Relaxed structures: In3As2Sb

One point defect at a time was put into In3As2Sb: In-on-As antisite (site 1 of 2); Sb-on-In antisite (next to 4 As); In-on-Sb antisite. The perfect cell has 24 atoms. Its lattice was held, and the atoms relaxed.

A neutral In-on-As antisite (site 1 of 2) in In3As2Sb (P3m1), 24-atom cell, relaxed in r2SCAN (VASP):
{"group": "P3m1", "cell": {"a": 8.86, "c": 10.857}, "sites": [["As", "1c", "2/3", "1/3", 0.6559], ["As", "3d", 0.1645, 0.329, 0.666], ["As", "3d", 0.3343, 0.1672, 0.3399], ["In", "1a", 0, 0, 0.7476], ["In", "1b", "1/3", "2/3", 0.0828], ["In", "1b", "1/3", "2/3", 0.3328], ["In", "1c", "2/3", "1/3", 0.4148], ["In", "3d", 0.1612, 0.3225, 0.4235], ["In", "3d", 0.3354, 0.1677, 0.0975], ["In", "3d", 0.5015, 0.0029, 0.7336], ["Sb", "1a", 0, 0, 0.0058], ["Sb", "3d", 0.5019, 0.0039, 0.993]]}

A neutral In-on-As antisite (site 1 of 2) in In3As2Sb (P3m1), 24-atom cell, relaxed in PBEsol (VASP):
{"group": "P3m1", "cell": {"a": 8.822, "c": 10.809}, "sites": [["As", "1b", "1/3", "2/3", 0.6562], ["As", "3d", 0.0011, 0.5006, 0.3399], ["As", "3d", 0.3377, 0.1688, 0.666], ["In", "1a", 0, 0, 0.0835], ["In", "1a", 0, 0, 0.3337], ["In", "1b", "1/3", "2/3", 0.4147], ["In", "1c", "2/3", "1/3", 0.748], ["In", "3d", 0.0023, 0.5011, 0.0976], ["In", "3d", 0.168, 0.3361, 0.7333], ["In", "3d", 0.344, 0.172, 0.423], ["Sb", "1c", "2/3", "1/3", 0.0059], ["Sb", "3d", 0.1685, 0.3371, 0.9928]]}

A neutral Sb-on-In antisite (next to 4 As) in In3As2Sb (P3m1), 24-atom cell, relaxed in r2SCAN (VASP):
{"group": "P3m1", "cell": {"a": 8.86, "c": 10.857}, "sites": [["As", "1a", 0, 0, 0.6577], ["As", "1c", "2/3", "1/3", 0.3374], ["As", "3d", 0.1743, 0.3486, 0.3413], ["As", "3d", 0.5, 0.0001, 0.663], ["In", "1b", "1/3", "2/3", 0.7365], ["In", "1c", "2/3", "1/3", 0.0931], ["In", "3d", 0.1677, 0.3353, 0.0974], ["In", "3d", 0.3351, 0.1675, 0.7368], ["In", "3d", 0.5023, 0.0046, 0.42], ["Sb", "1a", 0, 0, 0.4075], ["Sb", "1b", "1/3", "2/3", 0.9969], ["Sb", "3d", 0.3308, 0.1654, 0.9985]]}

A neutral Sb-on-In antisite (next to 4 As) in In3As2Sb (P3m1), 24-atom cell, relaxed in PBEsol (VASP):
{"group": "P3m1", "cell": {"a": 8.822, "c": 10.809}, "sites": [["As", "1a", 0, 0, 0.6574], ["As", "1c", "2/3", "1/3", 0.3368], ["As", "3d", 0.0002, 0.5001, 0.6633], ["As", "3d", 0.1741, 0.3482, 0.3414], ["In", "1b", "1/3", "2/3", 0.7375], ["In", "1c", "2/3", "1/3", 0.0923], ["In", "3d", 0.1674, 0.3349, 0.0975], ["In", "3d", 0.3348, 0.1674, 0.7368], ["In", "3d", 0.5025, 0.0051, 0.42], ["Sb", "1a", 0, 0, 0.4071], ["Sb", "1b", "1/3", "2/3", 0.9976], ["Sb", "3d", 0.3306, 0.1653, 0.9981]]}

A neutral In-on-Sb antisite in In3As2Sb (P3m1), 24-atom cell, relaxed in r2SCAN (VASP):
{"group": "P3m1", "cell": {"a": 8.86, "c": 10.857}, "sites": [["As", "1b", "1/3", "2/3", 0.3336], ["As", "1c", "2/3", "1/3", 0.6649], ["As", "3d", 0.1672, 0.3343, 0.6579], ["As", "3d", 0.3352, 0.1676, 0.3452], ["In", "1a", 0, 0, 0.7348], ["In", "1a", 0, 0, 0.9864], ["In", "1b", "1/3", "2/3", 0.0912], ["In", "1c", "2/3", "1/3", 0.4222], ["In", "3d", 0.0022, 0.5011, 0.735], ["In", "3d", 0.1687, 0.3374, 0.4153], ["In", "3d", 0.3283, 0.1642, 0.1047], ["Sb", "3d", 0.5017, 0.0034, 0.9976]]}
